Monoclinic ZrTiVS6 from first principles

This crystal was modelled from Ti2VSe6 (C2/m) by replacing 50% of the Ti by Zr in an ordered pattern, then replacing Se by S.

We optimised the atoms and lattice with plane-wave r2SCAN+D3(BJ), keeping the symmetry. For comparison we relaxed it with rVV10.

Computing times, on virtual CPUs of a shared AMD EPYC server
Method | k-points | One run
r2SCAN+D3(BJ) | 8×4×8 | 2.3 min on 2 CPUs
rVV10 | 8×4×8 | 2.2 min on 1 CPU
r2SCAN | 8×4×8 | 2.7 min on 1 CPU
HSE06+D3(BJ) | 8×4×8 | 2.8 min on 8 CPUs
PBEsol+DMFT (w2dynamics) | 10×10×4 | not given
One run is the wall time to compute the 9-atom cell from scratch, at fixed geometry with those k-points, plus any analysis of its bands, orbitals and charges, which differs between methods. DMFT's k-points and times are for primitive cells, which can have fewer atoms, and one run covers its bands and all the iterations of its loop.

The cell's proportions changed by 36% as it relaxed. r2SCAN+D3(BJ) tends to overstate a metal's moments. The formation energy's elemental references include the S8 molecule. The density of states is a broadened average over interpolated bands, and can be 20% or more from the value at the Fermi level itself. Bulk ZrTiVS6 was computed with parallel spins. At its relaxed geometry under rVV10, the lower of two antiparallel starts ends within 15 meV per magnetic atom, so the true order is left open.

{"space_group": "Cm (No. 8)", "abc_angstrom": [12.9, 3.504, 8.251], "angles": [90, 106.25, 90], "sites": [["Zr", "2a", 0.6616, 0, 0.3282], ["Ti", "2a", 0.3419, 0, 0.6662], ["V", "2a", 0.9894, 0, 0.9919], ["S", "2a", 0.8099, 0, 0.8607], ["S", "2a", 0.1882, 0, 0.1253], ["S", "2a", 0.8686, 0, 0.483], ["S", "2a", 0.1476, 0, 0.5458], ["S", "2a", 0.4653, 0, 0.1796], ["S", "2a", 0.5275, 0, 0.8192]]}

Property | Method and value
Formation energy (eV/atom) | r2SCAN+D3(BJ) gives −1.473, rVV10 gives −1.329
Spin moment per atom (μB) | r2SCAN+D3(BJ) gives 0.11, rVV10 gives 0.11
Volume per atom (Å³) | r2SCAN+D3(BJ) gives 19.89, rVV10 gives 20.18
Density of states at E_F (states/eV per atom) | r2SCAN+D3(BJ) gives 0.20, rVV10 gives 0.47

It has no band gap in r2SCAN+D3(BJ), and the states at the Fermi level are mainly V d and S p. Dynamical mean-field theory (PBEsol+DMFT in w2dynamics; U = 4.9 eV and J = 0.64 eV on V d; a static U of 3 eV on S p) describes the paramagnet at 600 K. Such results depend on U and J, and some true Mott insulators stay metals. The paramagnet is a metal whose quasiparticles are damped, so its mass enhancement is rough. It has a mass enhancement of 1.8 and unscreened d moments of up to 1.0 μB.